Relaxed structures: SnGe7Se8

A uniaxial stress strained SnGe7Se8 along [100]. Positive strain is tensile. Indices refer to the conventional cell of the ordered crystal (Cm). The atoms and the rest of the lattice relaxed, so that the only stress is the imposed one.

SnGe7Se8 (Cm), -1% uniaxial strain along [100], relaxed in rev-vdW-DF2 (VASP):
{"group": "Cm", "cell": {"a": 8.756, "b": 7.881, "c": 11.088, "beta": 90.13}, "sites": [["Ge", "2a", 0.1838, 0, 0.1291], ["Ge", "2a", 0.3169, 0.5, 0.6205], ["Ge", "2a", 0.3189, 0, 0.6245], ["Ge", "4b", 0.0691, 0.2495, 0.8732], ["Ge", "4b", 0.4315, 0.2492, 0.3785], ["Se", "2a", 0.1272, 0.5, 0.3611], ["Se", "2a", 0.1282, 0, 0.3577], ["Se", "2a", 0.3722, 0, 0.8542], ["Se", "2a", 0.3749, 0.5, 0.8517], ["Se", "4b", 0.1224, 0.25, 0.6453], ["Se", "4b", 0.3824, 0.2434, 0.149], ["Sn", "2a", 0.167, 0.5, 0.1092]]}

SnGe7Se8 (Cm), +1% uniaxial strain along [100], relaxed in rev-vdW-DF2 (VASP):
{"group": "Cm", "cell": {"a": 8.933, "b": 7.815, "c": 11.052, "beta": 90.07}, "sites": [["Ge", "2a", 0.1873, 0, 0.1278], ["Ge", "2a", 0.3144, 0.5, 0.6196], ["Ge", "2a", 0.3164, 0, 0.6228], ["Ge", "4b", 0.0666, 0.2494, 0.8741], ["Ge", "4b", 0.4336, 0.2496, 0.3797], ["Se", "2a", 0.1255, 0.5, 0.3611], ["Se", "2a", 0.1271, 0, 0.3569], ["Se", "2a", 0.3737, 0, 0.8531], ["Se", "2a", 0.3753, 0.5, 0.8512], ["Se", "4b", 0.1234, 0.2497, 0.6458], ["Se", "4b", 0.3818, 0.2438, 0.1496], ["Sn", "2a", 0.1695, 0.5, 0.1091]]}

SnGe7Se8 (Cm), +2% uniaxial strain along [100], relaxed in rev-vdW-DF2 (VASP):
{"group": "Cm", "cell": {"a": 9.021, "b": 7.783, "c": 11.036, "beta": 90.06}, "sites": [["Ge", "2a", 0.1896, 0, 0.1272], ["Ge", "2a", 0.3122, 0.5, 0.6192], ["Ge", "2a", 0.3143, 0, 0.622], ["Ge", "4b", 0.0645, 0.2494, 0.8748], ["Ge", "4b", 0.4356, 0.2498, 0.3801], ["Se", "2a", 0.1255, 0.5, 0.3609], ["Se", "2a", 0.1274, 0, 0.3566], ["Se", "2a", 0.3736, 0, 0.8527], ["Se", "2a", 0.3749, 0.5, 0.8511], ["Se", "4b", 0.1231, 0.2495, 0.6462], ["Se", "4b", 0.3821, 0.2439, 0.1497], ["Sn", "2a", 0.1718, 0.5, 0.1088]]}

SnGe7Se8 (Cm), +2% uniaxial strain along [100], other dimensions held, relaxed in rev-vdW-DF2 (VASP):
{"group": "Cm", "cell": {"a": 9.021, "b": 7.846, "c": 11.07, "beta": 90.11}, "sites": [["Ge", "2a", 0.1893, 0, 0.1277], ["Ge", "2a", 0.3122, 0.5, 0.6201], ["Ge", "2a", 0.3143, 0, 0.6235], ["Ge", "4b", 0.0646, 0.2495, 0.8741], ["Ge", "4b", 0.4356, 0.2497, 0.3791], ["Se", "2a", 0.1252, 0.5, 0.3607], ["Se", "2a", 0.1268, 0, 0.3562], ["Se", "2a", 0.374, 0, 0.8529], ["Se", "2a", 0.3756, 0.5, 0.851], ["Se", "4b", 0.1236, 0.2497, 0.6464], ["Se", "4b", 0.3816, 0.2433, 0.1496], ["Sn", "2a", 0.1719, 0.5, 0.1096]]}
